ZrPd6Au2 (C2/m)

The starting structure is a calculated one from the Alexandria database (agm003496574).

How was it computed?
Structure relaxed by r2SCAN in our DFT code. Also run on that structure: the hybrid HSE06 (our DFT code). Relaxed separately: PBEsol (our DFT code).

Computing times, on virtual CPUs of a shared AMD EPYC server
Method | k-points | One run
r2SCAN (our DFT code) | 8×8×4 | 97 s on 1 CPU
r2SCAN (VASP) | 8×8×4 | not given
PBEsol (our DFT code) | 8×8×4 | 62 s on 1 CPU
TASK (VASP) | 8×8×4 | not given
HSE06 (our DFT code) | 8×8×4 | 62 s on 8 CPUs
HISS (our DFT code) | 8×8×4 | 65 s on 8 CPUs
One run is the wall time to compute the 9-atom cell from scratch, at fixed geometry with those k-points, plus any analysis of its bands, orbitals and charges, which differs between methods.

HSE06 tends to make a metal's bands too wide and its moments too large, so a GGA is often nearer to measurement. The density of states is a broadened average over interpolated bands, and can be 20% or more from the value at the Fermi level itself.

Where are the atoms?
The crystal is monoclinic (C2/m). Its primitive cell in JSON:
{"lattice_angstrom": [[4.4444, -2.0335, 0.0], [4.4444, 2.0335, 0.0], [-2.5917, 0.0, 7.967]], "species": ["Zr", "Pd", "Pd", "Pd", "Pd", "Pd", "Pd", "Au", "Au"], "fractional": [[0.0, 0.0, 0.0], [0.0052, 0.0052, 0.3298], [0.9948, 0.9948, 0.6702], [0.3377, 0.3377, 0.1127], [0.6623, 0.6623, 0.8873], [0.338, 0.338, 0.4467], [0.662, 0.662, 0.5533], [0.3254, 0.3254, 0.7717], [0.6746, 0.6746, 0.2283]]}

What does the calculation predict?
Property | Method and value
Formation energy (eV/atom) | r2SCAN gives −0.444, PBEsol gives −0.427
Volume per atom (Å³) | r2SCAN gives 16.00, PBEsol gives 15.59
Bulk modulus (GPa) | PBEsol gives 192
Density of states at E_F (states/eV per atom) | r2SCAN gives 0.38, HSE06 gives 0.26, PBEsol gives 0.44
Shear modulus (GPa) | PBEsol gives 67

It has no band gap in r2SCAN. It has none in HSE06 or HISS either. The force field EAM disagrees on the shear modulus, giving 30 GPa. The machine-learned potential SevenNet-0 disagrees on the shear modulus, giving 35 GPa.

What is known of its stability?
At 0 K, PBEsol finds no imaginary vibration at the zone centre.